Relaxed structures: KNaTe

Films of KNaTe with (001) faces were cut to different thicknesses. Each has the bulk's composition, and bare surfaces. The in-plane lattice was held at the bulk's, and all atoms relaxed.

KNaTe (Pnma), relaxed in r2SCAN (VASP):
{"group": "Pnma", "cell": {"a": 8.566, "b": 5.148, "c": 9.223}, "sites": [["K", "4c", 0.0111, 0.75, 0.8113], ["Na", "4c", 0.1476, 0.75, 0.4253], ["Te", "4c", 0.222, 0.25, 0.6046]]}

The (001) surface of KNaTe (Pnma), 4.6 Å film, relaxed in r2SCAN (VASP):
6
Lattice="8.5646 0 0 0 5.1488 0 0 0 16.4341" pbc="T T F"
K 8.08 3.862 6.523
Na 3.385 1.287 7.532
Te 6.376 1.287 7.866
Te 2.188 3.862 8.568
Na 5.179 3.862 8.902
K 0.485 1.287 9.911

The (001) surface of KNaTe (Pnma), 4.6 Å film, relaxed in PBEsol (GPAW):
6
Lattice="8.4675 0 0 0 5.0669 0 0 0 16.4341" pbc="T T F"
K 7.985 3.8 6.535
Na 3.354 1.267 7.481
Te 6.322 1.267 7.87
Te 2.146 3.8 8.564
Na 5.114 3.8 8.953
K 0.482 1.267 9.899

The (001) surface of KNaTe (Pnma), 9.2 Å film, relaxed in r2SCAN (VASP):
12
Lattice="8.5646 0 0 0 5.1488 0 0 0 21.059" pbc="T T F"
K 8.298 3.862 6.578
Te 6.303 1.287 7.451
Na 3.319 1.287 7.602
Na 5.485 3.862 8.906
Te 2.299 3.862 9.009
K 8.555 1.287 10.027
K 4.273 1.287 11.032
Te 6.581 3.862 12.05
Na 1.203 3.862 12.153
Na 7.601 1.287 13.457
Te 2.021 1.287 13.609
K 4.015 3.862 14.481

The (001) surface of KNaTe (Pnma), 9.2 Å film, relaxed in PBEsol (GPAW):
12
Lattice="8.4675 0 0 0 5.0669 0 0 0 21.059" pbc="T T F"
K 8.231 3.8 6.594
Te 6.246 1.267 7.419
Na 3.266 1.267 7.594
Na 5.444 3.8 8.91
Te 2.26 3.8 9.035
K 8.423 1.267 10.016
K 4.189 1.267 11.043
Te 6.493 3.8 12.024
Na 1.211 3.8 12.149
Na 7.5 1.267 13.465
Te 2.013 1.267 13.641
K 3.997 3.8 14.465

The (001) surface of KNaTe (Pnma), 13.9 Å film, relaxed in r2SCAN (VASP):
18
Lattice="8.5646 0 0 0 5.1488 0 0 0 25.684" pbc="T T F"
K 8.315 3.862 6.598
Te 6.306 1.287 7.426
Na 3.325 1.287 7.636
Na 5.51 3.862 8.903
Te 2.32 3.862 9.06
K 8.498 1.287 10.067
K 4.254 1.287 11.096
Te 6.646 3.862 11.959
Na 1.27 3.862 12.09
Na 7.295 1.287 13.594
Te 1.918 1.287 13.725
K 4.31 3.862 14.588
K 0.067 3.862 15.617
Te 6.245 1.287 16.624
Na 3.055 1.287 16.781
Na 5.24 3.862 18.048
Te 2.259 3.862 18.258
K 0.25 1.287 19.086

The (001) surface of KNaTe (Pnma), 13.9 Å film, relaxed in PBEsol (GPAW):
18
Lattice="8.4675 0 0 0 5.0669 0 0 0 25.684" pbc="T T F"
K 8.251 3.8 6.601
Te 6.249 1.267 7.371
Na 3.277 1.267 7.629
Na 5.455 3.8 8.879
Te 2.275 3.8 9.083
K 8.364 1.267 10.03
K 4.168 1.267 11.108
Te 6.552 3.8 11.92
Na 1.251 3.8 12.114
Na 7.217 1.267 13.57
Te 1.916 1.267 13.764
K 4.299 3.8 14.576
K 0.103 3.8 15.654
Te 6.192 1.267 16.601
Na 3.012 1.267 16.805
Na 5.19 3.8 18.055
Te 2.219 3.8 18.313
K 0.216 1.267 19.083

The (001) surface of KNaTe (Pnma), 18.5 Å film, relaxed in r2SCAN (VASP):
24
Lattice="8.5646 0 0 0 5.1488 0 0 0 30.309" pbc="T T F"
K 8.316 3.862 6.592
Te 6.298 1.287 7.403
Na 3.322 1.287 7.652
Na 5.499 3.862 8.887
Te 2.314 3.862 9.077
K 8.481 1.287 10.048
K 4.241 1.287 11.118
Te 6.646 3.862 11.933
Na 1.267 3.862 12.11
Na 7.296 1.287 13.56
Te 1.907 1.287 13.765
K 4.366 3.862 14.627
K 0.084 3.862 15.682
Te 6.189 1.287 16.544
Na 3.013 1.287 16.749
Na 5.55 3.862 18.199
Te 2.363 3.862 18.376
K 8.523 1.287 19.191
K 4.199 1.287 20.261
Te 6.596 3.862 21.231
Na 1.216 3.862 21.422
Na 7.604 1.287 22.657
Te 2.016 1.287 22.906
K 4.034 3.862 23.717

The (001) surface of KNaTe (Pnma), 18.5 Å film, relaxed in PBEsol (GPAW):
24
Lattice="8.4675 0 0 0 5.0669 0 0 0 30.309" pbc="T T F"
K 8.252 3.8 6.596
Te 6.243 1.267 7.354
Na 3.275 1.267 7.639
Na 5.452 3.8 8.869
Te 2.273 3.8 9.098
K 8.354 1.267 10.014
K 4.162 1.267 11.124
Te 6.553 3.8 11.896
Na 1.243 3.8 12.131
Na 7.215 1.267 13.548
Te 1.904 1.267 13.796
K 4.346 3.8 14.597
K 0.113 3.8 15.712
Te 6.138 1.267 16.513
Na 2.982 1.267 16.761
Na 5.476 3.8 18.178
Te 2.319 3.8 18.413
K 8.396 1.267 19.185
K 4.12 1.267 20.295
Te 6.507 3.8 21.211
Na 1.218 3.8 21.44
Na 7.508 1.267 22.67
Te 2.009 1.267 22.955
K 4.018 3.8 23.713
